Ga5AlSbAs5 (P2)

Ga5AlSbAs5 was modelled from Ga5AlSb6 (C222; itself made from GaSb by substitution) by replacing 83.3% of the Sb by As in an ordered pattern.

How was it computed?
The geometry is from r2SCAN (VASP, 450 eV cutoff) under symmetry constraints. Values from PBE (VASP) and the machine-learned potential MACE-MPA-0+D3(BJ) follow a separate relaxation.

Computing times, on virtual CPUs of a shared server
Method | k-points | One run
r2SCAN (VASP) | 5×5×4 | not given
r2SCAN (GPAW) | 5×5×4 | 11 min on 8 CPUs
PBE (VASP) | 5×5×4 | not given
MACE-MPA-0+D3(BJ) | n/a | under 1 s on 1 CPU
One run is the wall time to compute the 12-atom cell from scratch, at fixed geometry with those k-points, plus any analysis of its bands, orbitals and charges, which differs between methods.

Where are the atoms?
Monoclinic, P2 (No. 3), with a = 5.750 Å, b = 5.752 Å, c = 9.079 Å, β = 108.5°
Al 1a (0, 0.005, 0)
Ga 2e (0.673, 0.989, 0.326), 1c (1/2, 0.494, 0), 2e (0.154, 0.512, 0.326)
As 1b (0, 0.750, 1/2), 2e (0.331, 0.750, 0.160), 2e (0.833, 1/4, 0.164)
Sb 1d (1/2, 0.250, 1/2)

What does the calculation predict?
Property | Method and value
Band gap (eV) | r2SCAN gives 0.83, PBE gives 0.18
Formation energy (eV/atom) | r2SCAN gives −0.431, PBE gives −0.324, MACE-MPA-0+D3(BJ) gives −0.290
Volume per atom (Å³) | r2SCAN gives 23.74, PBE gives 24.69, MACE-MPA-0+D3(BJ) gives 23.68
Bulk modulus (GPa) | MACE-MPA-0+D3(BJ) gives 69
Harmonic-mean electron mass (m_e) | r2SCAN gives 0.060

In r2SCAN the gap is direct; the conduction edge is mainly Ga s and As s.

What is known of its stability?
At 0 K, MACE-MPA-0+D3(BJ) finds no imaginary vibration in a supercell of 24 atoms. Its r2SCAN energy of mixing from Ga5AlSb6 and Ga5AlAs6 in the C222 structure is +14 meV/atom.